Computed properties of Ru4Ni5 (I4/mmm)

Ru4Ni5 was built from Fe4Ni5 (I4/mmm) by replacing Fe by Ru.

How was it computed?
r2SCAN: meta-GGA DFT (our DFT code), gave the structure
HSE06: hybrid DFT (our DFT code), relaxed for itself
PBEsol: plane-wave DFT (our DFT code), relaxed for itself
MACE-MPA-0: machine-learned potential, relaxed for itself

Computing times, on virtual CPUs of a shared AMD EPYC server
Method | k-points | One run
r2SCAN (our DFT code) | 9×9×9 | 70 s on 1 CPU
PBEsol (our DFT code) | 9×9×9 | 56 s on 1 CPU
MS0 (VASP) | 9×9×9 | not given
r2SCAN+rVV10 (our DFT code) | 9×9×9 | 52 s on 1 CPU
HSE06 (our DFT code) | 9×9×9 | 76 s on 16 CPUs
MACE-MPA-0 | n/a | under 1 s on 1 CPU
PBEsol+DMFT (w2dynamics) | 10×10×10 | not given
One run is the wall time to compute the 9-atom cell from scratch, at fixed geometry with those k-points, plus any analysis of its bands, orbitals and charges, which differs between methods. DMFT's k-points and times are for primitive cells, which can have fewer atoms, and one run covers its bands and all the iterations of its loop.

The properties listed below are for a state with no moment on Ni. HSE06 tends to make a metal's bands too wide and its moments too large, so a GGA is often nearer to measurement. The density of states is a broadened average over interpolated bands, and can be 20% or more from the value at the Fermi level itself.

Where are the atoms?
{"space_group": "I4/mmm (No. 139)", "abc_angstrom": [7.65, 7.65, 3.667], "angles": [90, 90, 90], "sites": [["Ru", "8i", 0, 0.3315, 0], ["Ni", "2a", 0, 0, 0], ["Ni", "8h", 0.334, 0.334, 0]]}

What does the calculation predict?
Property | r2SCAN | HSE06 | PBEsol | MACE-MPA-0
Formation energy (eV/atom) | 0.165 | 0.302 | 0.124 | 0.128
Volume per atom (Å³) | 11.92 | 11.79 | 11.80 | 12.42
Bulk modulus (GPa) | 266 | n/a | 272 | 227
Density of states at E_F (states/eV per atom) | 1.45 | 0.93 | 1.49 | n/a
Shear modulus (GPa) | 122 | n/a | 129 | 112
Debye temperature from elasticity (K) | 490 | n/a | 503 | 471
Highest phonon at Γ (cm⁻¹) | n/a | n/a | 276 | 220

It has no band gap in r2SCAN, and the states at the Fermi level are mainly Ni d and Ru d. It has none in HSE06 either. Dynamical mean-field theory (PBEsol+DMFT in w2dynamics; U = 8.5 eV and J = 0.93 eV on Ni d; U = 4.7 eV and J = 0.62 eV on Ru d) describes the paramagnet at 600 K. Such results depend on U and J. The paramagnet is a Fermi liquid. It has a mass enhancement of 1.5 and no large unscreened d moment.

What is known of its stability?
At 0 K, PBEsol finds no imaginary vibration at the zone centre. In r2SCAN it is unstable against its elements.